Relaxed structures: NbO

In NbO, one O atom in 12 was replaced by H or Cl. All runs used one cell of 24 atoms, in which the atoms and the lattice relaxed.

NbO (Pm-3m), relaxed in PBEsol:
{"group": "Pm-3m", "cell": {"a": 4.191}, "sites": [["Nb", "3c", 0, 0.5, 0.5], ["O", "3d", 0, 0, 0.5]]}

H substituting for O in NbO (Pm-3m), 1 in 12, relaxed in PBEsol:
{"group": "I4/mmm", "cell": {"a": 8.344, "c": 8.413}, "sites": [["H", "2a", 0, 0, 0], ["Nb", "8f", 0.25, 0.25, 0.25], ["Nb", "8i", 0, 0.2454, 0], ["Nb", "8j", 0, 0.2513, 0.5], ["O", "2b", 0, 0, 0.5], ["O", "4c", 0, 0.5, 0], ["O", "16n", 0, 0.2527, 0.2522]]}

H substituting for O in NbO (Pm-3m), 1 in 12, relaxed in r2SCAN:
{"group": "I4/mmm", "cell": {"a": 8.392, "c": 8.476}, "sites": [["H", "2a", 0, 0, 0], ["Nb", "8f", 0.25, 0.25, 0.25], ["Nb", "8i", 0, 0.2442, 0], ["Nb", "8j", 0, 0.2513, 0.5], ["O", "2b", 0, 0, 0.5], ["O", "4c", 0, 0.5, 0], ["O", "16n", 0, 0.2532, 0.2527]]}

H substituting for O in NbO (Pm-3m), 1 in 12, relaxed in HSE06:
{"group": "I4/mmm", "cell": {"a": 8.348, "c": 8.434}, "sites": [["H", "2a", 0, 0, 0], ["Nb", "8f", 0.25, 0.25, 0.25], ["Nb", "8i", 0, 0.2438, 0], ["Nb", "8j", 0, 0.2512, 0.5], ["O", "2b", 0, 0, 0.5], ["O", "4c", 0, 0.5, 0], ["O", "16n", 0, 0.2537, 0.2529]]}

Cl substituting for O in NbO (Pm-3m), 1 in 12, relaxed in PBEsol:
{"group": "I4/mmm", "cell": {"a": 8.575, "c": 8.336}, "sites": [["Cl", "2a", 0, 0, 0], ["Nb", "8f", 0.25, 0.25, 0.25], ["Nb", "8i", 0, 0.2709, 0], ["Nb", "8j", 0, 0.2458, 0.5], ["O", "2b", 0, 0, 0.5], ["O", "4c", 0, 0.5, 0], ["O", "16n", 0, 0.2528, 0.2501]]}

Cl substituting for O in NbO (Pm-3m), 1 in 12, relaxed in r2SCAN:
{"group": "I4/mmm", "cell": {"a": 8.642, "c": 8.378}, "sites": [["Cl", "2a", 0, 0, 0], ["Nb", "8f", 0.25, 0.25, 0.25], ["Nb", "8i", 0, 0.2721, 0], ["Nb", "8j", 0, 0.2456, 0.5], ["O", "2b", 0, 0, 0.5], ["O", "4c", 0, 0.5, 0], ["O", "16n", 0, 0.2525, 0.2499]]}

Cl substituting for O in NbO (Pm-3m), 1 in 12, relaxed in HSE06:
{"group": "I4/mmm", "cell": {"a": 8.597, "c": 8.337}, "sites": [["Cl", "2a", 0, 0, 0], ["Nb", "8f", 0.25, 0.25, 0.25], ["Nb", "8i", 0, 0.2722, 0], ["Nb", "8j", 0, 0.2458, 0.5], ["O", "2b", 0, 0, 0.5], ["O", "4c", 0, 0.5, 0], ["O", "16n", 0, 0.2522, 0.2498]]}
